Relaxed structures: Ga5Al3As8

One point defect at a time was put into Ga5Al3As8: As-on-Ga antisite (site 1 of 5); Ga vacancy (site 4 of 5); Li interstitial. The perfect cell has 32 atoms. Its lattice was held, and the atoms relaxed.

Ga5Al3As8 (P1), relaxed in r2SCAN (VASP):
32
Lattice="-1.758 -4.0014 6.6971 1.758 -4.0014 -6.6971 13.6266 2.0007 -0.0006" pbc="T T T"
Al 11.603 -2.001 -5.302
As 13.991 -2.001 -4.678
Al 7.837 -2.001 -3.904
Ga 4.36 -4.001 -3.627
As 10.219 -2.001 -3.278
As 6.744 -4.001 -3.005
Ga 0.591 -4.001 -2.232
Al 10.729 -4.002 -1.955
Al 10.729 0 -1.955
As 2.972 -4.001 -1.605
As 13.114 -4.001 -1.329
As 13.114 0 -1.329
Ga 6.961 -4.002 -0.561
Ga 6.961 -0.001 -0.561
Ga 3.484 -6.002 -0.281
Ga 3.484 -2 -0.281
As 9.346 -4.002 0.069
As 9.346 0 0.069
As 5.865 -6.003 0.349
As 5.865 -2.001 0.349
Ga -0.289 -6.002 1.118
Ga -0.289 -2.001 1.118
Al 9.845 -2.001 1.395
As 2.093 -6.002 1.742
As 2.093 -2 1.742
As 12.233 -2.001 2.019
Al 6.079 -2.001 2.793
Ga 2.602 -4.001 3.07
As 8.462 -2.001 3.419
As 4.986 -4.001 3.692
Ga -1.167 -4.001 4.465
As 1.214 -4.001 5.092

Ga5Al3As8 (P1), relaxed in PBEsol (GPAW):
32
Lattice="-1.7621 -4.015 6.7134 1.7621 -4.015 -6.7134 13.6516 2.0075 -0.0025" pbc="T T T"
Al 11.623 -2.007 -5.317
As 14.014 -2.008 -4.694
Al 7.854 -2.008 -3.913
Ga 4.369 -4.015 -3.636
As 10.24 -2.007 -3.286
As 6.762 -4.015 -3.015
Ga 0.589 -4.015 -2.239
Al 10.747 -4.015 -1.962
Al 10.747 0 -1.962
As 2.978 -4.014 -1.609
As 13.136 -4.015 -1.336
As 13.136 0 -1.336
Ga 6.974 -4.015 -0.563
Ga 6.974 0 -0.563
Ga 3.49 -6.022 -0.281
Ga 3.49 -2.007 -0.281
As 9.367 -4.015 0.069
As 9.367 0 0.069
As 5.879 -6.023 0.352
As 5.879 -2.008 0.352
Ga -0.293 -6.023 1.119
Ga -0.293 -2.008 1.119
Al 9.861 -2.007 1.396
As 2.096 -6.022 1.747
As 2.096 -2.007 1.747
As 12.252 -2.008 2.02
Al 6.092 -2.008 2.8
Ga 2.607 -4.015 3.077
As 8.478 -2.007 3.427
As 5 -4.015 3.698
Ga -1.173 -4.015 4.474
As 1.216 -4.014 5.105

A neutral As-on-Ga antisite (site 1 of 5) in Ga5Al3As8 (P1), 32-atom cell, relaxed in r2SCAN (VASP):
32
Lattice="-1.758 -4.0014 6.6971 1.758 -4.0014 -6.6971 13.6266 2.0007 -0.0006" pbc="T T T"
Al 11.627 -2.015 -5.278
As 14.009 -2.012 -4.665
Al 7.848 -1.989 -3.897
Ga 4.329 -3.997 -3.671
As 10.223 -2.003 -3.27
As 6.715 -3.999 -3.149
Ga 0.613 -4.001 -2.224
Al 10.754 -4 -1.952
Al 10.735 -0.001 -1.949
As 2.996 -3.999 -1.608
As 13.133 -4.001 -1.336
As 13.119 -0.004 -1.328
As 6.953 -4.006 -0.581
Ga 6.974 0.001 -0.563
Ga 3.446 -6.013 -0.279
Ga 3.458 -1.986 -0.284
As 9.486 -4.002 0.121
As 9.349 0.003 0.076
As 5.802 -6.084 0.387
As 5.813 -1.923 0.384
Ga 13.305 -3.995 1.11
Ga -0.288 -2.007 1.117
Al 9.856 -1.985 1.417
As 2.059 -5.989 1.734
As 2.082 -2.012 1.735
As 12.232 -1.99 2.028
Al 6.088 -2.011 2.801
Ga 2.6 -4.003 3.066
As 8.461 -1.998 3.431
As 4.982 -4.002 3.694
Ga -1.165 -4.006 4.465
As 1.209 -4.001 5.081

A neutral As-on-Ga antisite (site 1 of 5) in Ga5Al3As8 (P1), 32-atom cell, relaxed in PBEsol (GPAW):
32
Lattice="-1.7621 -4.015 6.7134 1.7621 -4.015 -6.7134 13.6516 2.0075 -0.0025" pbc="T T T"
Al 11.639 -2.018 -5.299
As 14.024 -2.014 -4.684
Al 7.874 -1.989 -3.903
Ga 4.347 -4.012 -3.669
As 10.248 -2.005 -3.279
As 6.754 -4.014 -3.145
Ga 0.617 -4.016 -2.231
Al 10.764 -4.012 -1.964
Al 10.769 -0.002 -1.955
As 3.01 -4.016 -1.604
As 13.147 -4.01 -1.336
As 13.151 -0.005 -1.334
As 6.936 -4.017 -0.579
Ga 7.005 0.003 -0.58
Ga 3.458 -6.038 -0.278
Ga 3.465 -1.995 -0.278
As 9.442 -4.017 0.097
As 9.379 0.003 0.071
As 5.831 -6.109 0.391
As 5.838 -1.92 0.391
Ga 13.334 -4.011 1.115
Ga 13.353 -0.005 1.117
Al 9.863 -1.996 1.409
As 2.071 -6.013 1.743
As 2.084 -2.016 1.747
As 12.244 -2.003 2.024
Al 6.112 -2.025 2.811
Ga 2.595 -4.017 3.074
As 8.485 -2.009 3.439
As 4.99 -4.015 3.692
Ga 12.474 -2.007 4.471
As 1.208 -4.017 5.097

A neutral Ga vacancy (site 4 of 5) in Ga5Al3As8 (P1), 32-atom cell, relaxed in r2SCAN (VASP):
31
Lattice="-1.758 -4.0014 6.6971 1.758 -4.0014 -6.6971 13.6266 2.0007 -0.0006" pbc="T T T"
Al 11.658 -1.999 -5.294
As 14.023 -1.997 -4.573
Al 7.836 -1.997 -3.905
Ga 4.31 -4.008 -3.58
As 10.226 -1.998 -3.284
As 6.732 -3.999 -3
Al 10.784 -3.995 -1.948
Al 10.775 0.006 -1.948
As 2.78 -4.01 -1.657
As 13.175 -0.096 -1.36
As 13.181 -3.912 -1.35
Ga 6.983 -3.999 -0.561
Ga 6.963 -0.002 -0.56
Ga 3.458 -5.956 -0.322
Ga 3.451 -2.06 -0.321
As 9.373 -4 0.069
As 9.36 0.003 0.07
As 5.861 -5.992 0.338
As 5.856 -2.012 0.34
Ga 13.33 -4.016 1.111
Ga 13.322 0.022 1.101
Al 9.863 -1.998 1.4
As 2.096 -6.013 1.738
As 2.09 -1.997 1.736
As 12.251 -1.997 2.035
Al 6.078 -1.999 2.792
Ga 2.577 -4.004 3.067
As 8.472 -1.993 3.421
As 4.976 -3.999 3.692
Ga 12.426 -2.003 4.498
As 1.203 -4.008 5.102

A neutral Ga vacancy (site 4 of 5) in Ga5Al3As8 (P1), 32-atom cell, relaxed in PBEsol (GPAW):
31
Lattice="-1.7621 -4.015 6.7134 1.7621 -4.015 -6.7134 13.6516 2.0075 -0.0025" pbc="T T T"
Al 11.706 -2.011 -5.291
As 14.054 -2.011 -4.475
Al 7.845 -2.007 -3.918
Ga 4.3 -4.017 -3.563
As 10.241 -2.008 -3.293
As 6.737 -4.015 -3.005
Al 10.835 -4.004 -1.954
Al 10.817 -0.002 -1.955
As 2.675 -4.016 -1.683
As 13.253 -3.851 -1.401
As 13.239 -0.165 -1.403
Ga 7.019 -4.016 -0.555
Ga 6.982 0 -0.56
Ga 3.457 -5.948 -0.336
Ga 3.46 -2.086 -0.332
As 9.418 -4.022 0.072
As 9.392 0.007 0.07
As 5.864 -6.01 0.335
As 5.87 -2.022 0.339
Ga 13.326 -4.056 1.09
Ga 13.325 0.039 1.086
Al 9.89 -2.004 1.403
As 2.084 -6.037 1.739
As 2.083 -1.995 1.737
As 12.28 -2.008 2.031
Al 6.096 -2.003 2.8
Ga 2.571 -4.015 3.071
As 8.498 -1.999 3.436
As 4.981 -4.012 3.695
Ga 12.427 -2.01 4.51
As 1.196 -4.019 5.12

A neutral Li interstitial in Ga5Al3As8 (P1), 32-atom cell, relaxed in r2SCAN (VASP):
33
Lattice="-1.758 -4.0014 6.6971 1.758 -4.0014 -6.6971 13.6266 2.0007 -0.0006" pbc="T T T"
Al 11.613 -1.997 -5.297
As 13.986 -1.991 -4.672
Al 7.881 -2.002 -3.933
Ga 4.324 -4.041 -3.682
As 10.233 -2.005 -3.274
As 6.75 -4.001 -3.025
Ga 0.597 -3.999 -2.232
Li 5.287 -1.997 -2.164
Al 10.744 -4.003 -1.952
Al 10.728 -0.001 -1.96
As 2.995 -3.994 -1.598
As 13.131 -4.004 -1.334
As 13.11 -0.001 -1.347
Ga 6.981 -4.022 -0.542
Ga 6.984 0.02 -0.535
Ga 3.497 -5.999 -0.278
Ga 3.423 -2 -0.213
As 9.364 -4.001 0.071
As 9.368 -0.002 0.077
As 5.869 -6.002 0.353
As 5.86 -2.001 0.377
Ga 13.328 -4.001 1.11
Ga 13.249 -0.003 1.092
Al 9.847 -2.007 1.402
As 2.1 -5.997 1.731
As 2.015 -2.001 1.729
As 12.222 -2.014 2.028
Al 6.099 -1.998 2.799
Ga 2.57 -3.956 3.018
As 8.46 -1.998 3.422
As 4.998 -4.001 3.677
Ga -1.159 -4.007 4.467
As 1.239 -4.006 5.1

A neutral Li interstitial in Ga5Al3As8 (P1), 32-atom cell, relaxed in PBEsol (GPAW):
33
Lattice="-1.7621 -4.015 6.7134 1.7621 -4.015 -6.7134 13.6516 2.0075 -0.0025" pbc="T T T"
Al 11.63 -2.001 -5.312
As 14.006 -1.993 -4.684
Al 7.897 -2.012 -3.945
Ga 4.334 -4.063 -3.689
As 10.253 -2.013 -3.283
As 6.768 -4.018 -3.037
Ga 0.601 -4.011 -2.237
Li 5.286 -2.01 -2.176
Al 10.767 -4.014 -1.958
Al 10.746 -0.001 -1.97
As 3.005 -4.006 -1.597
As 13.132 0.001 -1.36
As 13.158 -4.016 -1.34
Ga 6.993 -4.035 -0.548
Ga 7.003 0.019 -0.541
Ga 3.502 -6.021 -0.272
Ga 3.434 -2.006 -0.205
As 9.384 -4.014 0.068
As 9.393 -0.001 0.077
As 5.883 -6.024 0.353
As 5.878 -2.006 0.379
Ga 13.35 -4.014 1.111
Ga 13.252 -0.001 1.087
Al 9.861 -2.014 1.401
As 2.103 -6.019 1.746
As 2.001 -2.01 1.732
As 12.239 -2.023 2.03
Al 6.117 -2.006 2.805
Ga 2.579 -3.966 3.029
As 8.48 -2.003 3.431
As 5.014 -4.015 3.682
Ga -1.159 -4.019 4.476
As 1.245 -4.021 5.115
